Crystal record: Sc4SN3 (Pm-3m)

This crystal was derived from ScS (Fm-3m) by replacing 75% of the S by N in an ordered pattern.

Structure relaxed by PBEsol in the program VASP. Relaxed separately: the machine-learned potential PET-OMAD-S.

Computing times, on virtual CPUs of a shared server
Method | k-points | One run
PBEsol (VASP) | 7×7×7 | 43 s on 1 CPU
rSCAN (VASP) | 7×7×7 | 2.5 min on 1 CPU
PET-OMAD-S | n/a | under 1 s on 1 CPU
One run is the wall time to compute the 8-atom cell from scratch, at fixed geometry with those k-points, plus any analysis of its bands, orbitals and charges, which differs between methods.

The formation energy's elemental references include the S8 molecule. The thermal expansion is from quasi-harmonic theory to first order, for the perfect crystal. Against 85 measured crystals, PBEsol's mean coefficient was typically 8% off in insulators and 12% in metals, mostly too low, and one time in ten a quarter off or more. The phonons were computed in supercells, with k-meshes of their own and a smearing of 0.3 eV. The learned potential's expansion is only a rough guide: typically 10% off PBEsol's, and at times a third or more. A metal's electrons add a small part, which the learned potential leaves out. The heat capacity is that of harmonic phonons and any free electrons at the static lattice, with the work of expansion. Against 97 measured crystals, PBEsol's heat capacity was typically 1.5% off, and one time in ten 5% or more.

data_Sc4SN3
_symmetry_space_group_name_H-M 'Pm-3m'
_symmetry_Int_Tables_number 221
_cell_length_a 4.663
_cell_length_b 4.663
_cell_length_c 4.663
_cell_angle_alpha 90
_cell_angle_beta 90
_cell_angle_gamma 90
loop_
_atom_site_label
_atom_site_fract_x
_atom_site_fract_y
_atom_site_fract_z
N1 0 0 0.5
S1 0.5 0.5 0.5
Sc1 0 0.5 0.5
Sc2 0 0 0

Property | Method and value
Formation energy (eV/atom) | PBEsol gives −1.834, PET-OMAD-S gives −1.842
Volume per atom (Å³) | PBEsol gives 12.67, PET-OMAD-S gives 12.59
Mean linear thermal expansion coefficient at 300 K (10⁻⁶/K) | PBEsol gives 12.3, PET-OMAD-S gives 15.0
Heat capacity at constant pressure at 300 K (J/(K·mol of atoms)) | PBEsol gives 20.9, PET-OMAD-S gives 20.8

It has no band gap in PBEsol, and the states at the Fermi level are mainly Sc d. Local-orbital LDA in the program SIESTA disagrees on the formation energy, giving −2.312 eV/atom.

At 0 K, PBEsol finds no imaginary vibration at the zone centre. Its PBEsol energy of mixing from ScS and ScN in the Fm-3m structure is +235 meV/atom.